Cu2ZnSiS3Te (Cm)

The starting structure is a calculated one from the Open Quantum Materials Database.

Structure relaxed by r2SCAN in our DFT code. Relaxed separately: the hybrid HSE06 (our DFT code) and PBEsol (our DFT code).

Computing times, on virtual CPUs of a shared AMD EPYC server
Method | k-points | One run
r2SCAN (our DFT code) | 7×7×7 | 2.8 min on 1 CPU
PBEsol (our DFT code) | 7×7×7 | 2 min on 1 CPU
TASK (VASP) | 7×7×7 | not given
r2SCAN+rVV10 (our DFT code) | 7×7×7 | 97 s on 1 CPU
HISS (our DFT code) | 7×7×7 | 92 s on 8 CPUs
HSE06 (our DFT code) | 7×7×7 | 81 s on 8 CPUs
One run is the wall time to compute the 8-atom cell from scratch, at fixed geometry with those k-points, plus any analysis of its bands, orbitals and charges, which differs between methods.

Spin-orbit coupling is left out of the properties listed below, though the crystal holds Te. The formation energy's elemental references include the S8 molecule.

The crystal is monoclinic (Cm). Its primitive cell in extended XYZ format, in Å:
8
Lattice="3.86 -3.7824 0.005 3.86 3.7824 0.005 -3.7757 0 5.4286" pbc="T T T"
Si 5.706 0 2.516
S 4.003 0 3.838
S 1.928 2.028 1.223
S 1.928 -2.028 1.223
Cu 0.095 -2.128 5.433
Cu 0.095 2.128 5.433
Zn 2.068 0 2.503
Te -0.038 0 4.023

Zn has 3 S at 2.35 to 2.40 and 1 Te at 2.60 Å; Si has 3 S at 2.16 to 2.18 and 1 Te at 2.49 Å; Cu has 3 S at 2.30 to 2.31 and 1 Te at 2.56 Å.

At 0 K, r2SCAN finds no imaginary vibration at the zone centre.

Property | Method and value
Band gap (eV) | r2SCAN gives 1.17, HSE06 gives 1.85, PBEsol gives 0.78
Formation energy (eV/atom) | r2SCAN gives −0.535, HSE06 gives −0.564, PBEsol gives −0.444
Volume per atom (Å³) | r2SCAN gives 19.83, HSE06 gives 20.22, PBEsol gives 19.38
Harmonic-mean electron mass (m_e) | r2SCAN gives 0.226, HSE06 gives 0.226
Harmonic-mean hole mass (m_e) | HSE06 gives 0.70

In r2SCAN the gap is nearly direct; the valence edge is mainly Te p, Cu d and S p. The hybrid HISS in our DFT code disagrees on the band gap, giving 2.39 eV.